Relaxed structures: SrSb2

Films of SrSb2 with (110) faces were cut to different thicknesses. Each has the bulk's composition, and bare surfaces. The in-plane lattice was held at the bulk's, and all atoms relaxed.

The (110) surface of SrSb2 (P21/m), 6.4 Å film, relaxed in r2SCAN:
12
Lattice="9.3226 0.172 0 -1.0103 6.4849 0 0 0 19.0225" pbc="T T F"
Sb 3.285 6.128 6.952
Sb 8.151 5.047 7.194
Sr 7.535 1.59 7.523
Sb 1.694 0.293 8.017
Sr 1.843 3.627 8.498
Sb 5.038 2.72 9.51
Sb 4.452 6.346 9.513
Sr 7.647 5.439 10.524
Sb 8.806 2.288 11.006
Sr 2.966 0.991 11.499
Sb 1.338 4.019 11.828
Sb 6.205 2.938 12.071

The (110) surface of SrSb2 (P21/m), 6.4 Å film, relaxed in PBEsol:
12
Lattice="8.969 -0.0004 0 -1.09 6.3821 0 0 0 19.0225" pbc="T T F"
Sb 3.094 5.99 6.946
Sb 7.622 4.765 7.228
Sr 7.222 1.399 7.472
Sb 1.606 0.295 8.057
Sr 1.652 3.562 8.492
Sb 4.803 2.613 9.473
Sb 4.166 6.111 9.549
Sr 7.317 5.162 10.531
Sb 8.453 2.047 10.966
Sr 2.837 0.944 11.55
Sb 1.347 3.959 11.794
Sb 5.874 2.734 12.077

The (110) surface of SrSb2 (P21/m), 9.5 Å film, relaxed in r2SCAN:
18
Lattice="9.3226 0.172 0 -1.0103 6.4849 0 0 0 22.2013" pbc="T T F"
Sb 3.321 6.399 6.843
Sb 8.153 5.14 7.163
Sr 7.522 1.649 7.471
Sb 1.704 0.325 8.171
Sr 1.962 3.692 8.237
Sb 4.504 6.259 9.402
Sb 4.878 2.542 9.75
Sr 7.636 5.069 10.534
Sb 9.026 1.984 10.565
Sb 1.53 3.562 11.636
Sr 2.92 0.476 11.668
Sb 5.678 3.004 12.452
Sb 5.042 5.771 12.799
Sr 8.594 1.854 13.964
Sb -0.471 5.048 14.03
Sr 3.034 3.897 14.73
Sb 2.403 0.406 15.038
Sb 6.225 5.632 15.358

The (110) surface of SrSb2 (P21/m), 9.5 Å film, relaxed in PBEsol:
18
Lattice="8.969 -0.0004 0 -1.09 6.3821 0 0 0 22.2013" pbc="T T F"
Sb 3.14 6.259 6.856
Sb 7.664 4.927 7.205
Sr 7.206 1.529 7.453
Sb 1.652 0.366 8.265
Sr 1.788 3.665 8.304
Sb 4.254 5.997 9.441
Sb 4.647 2.394 9.734
Sr 7.298 4.815 10.53
Sb 8.57 1.759 10.552
Sb 1.489 3.492 11.649
Sr 2.761 0.436 11.672
Sb 5.411 2.856 12.468
Sb 4.714 5.635 12.76
Sr 8.271 1.585 13.897
Sb -0.562 4.885 13.936
Sr 2.853 3.722 14.748
Sb 2.395 0.324 14.997
Sb 5.829 5.373 15.345

The (110) surface of SrSb2 (P21/m), 12.7 Å film, relaxed in r2SCAN:
24
Lattice="9.3226 0.172 0 -1.0103 6.4849 0 0 0 25.3801" pbc="T T F"
Sb 3.438 6.404 6.83
Sb 8.23 5.137 7.106
Sr 7.569 1.646 7.444
Sb 1.761 0.379 8.038
Sr 1.992 3.739 8.23
Sb 4.555 6.296 9.421
Sb 4.922 2.616 9.737
Sr 7.603 5.007 10.429
Sb -0.272 1.757 10.538
Sr 2.945 0.438 11.495
Sb 1.576 3.53 11.69
Sb 5.72 2.911 12.467
Sb 4.892 5.599 12.913
Sb -0.287 4.809 13.69
Sr 8.677 1.587 13.885
Sb 2.572 0.097 14.843
Sr 3.008 3.504 14.951
Sb 5.69 5.894 15.643
Sb 6.057 2.214 15.96
Sr -0.703 4.6 17.15
Sb 0.538 1.475 17.342
Sr 4.053 0.379 17.937
Sb 2.382 3.373 18.274
Sb 7.173 2.107 18.55

The (110) surface of SrSb2 (P21/m), 12.7 Å film, relaxed in PBEsol:
24
Lattice="8.969 -0.0004 0 -1.09 6.3821 0 0 0 25.3801" pbc="T T F"
Sb 3.214 6.292 6.868
Sb 7.72 4.906 7.175
Sr 7.255 1.509 7.437
Sb 1.679 0.373 8.223
Sr 1.817 3.688 8.305
Sb 4.286 6.02 9.47
Sb 4.681 2.444 9.742
Sb 8.599 1.696 10.514
Sr 7.26 4.741 10.473
Sr 2.799 0.384 11.565
Sb 1.526 3.446 11.699
Sb 5.436 2.71 12.513
Sb 4.622 5.449 12.867
Sb -0.436 4.713 13.681
Sr 8.349 1.393 13.815
Sb 2.55 0.081 14.866
Sr 2.799 3.417 14.907
Sb 5.378 5.715 15.638
Sb 5.772 2.139 15.911
Sr -0.728 4.471 17.075
Sb 0.501 1.404 17.158
Sr 3.894 0.268 17.943
Sb 2.338 3.253 18.206
Sb 6.844 1.867 18.512
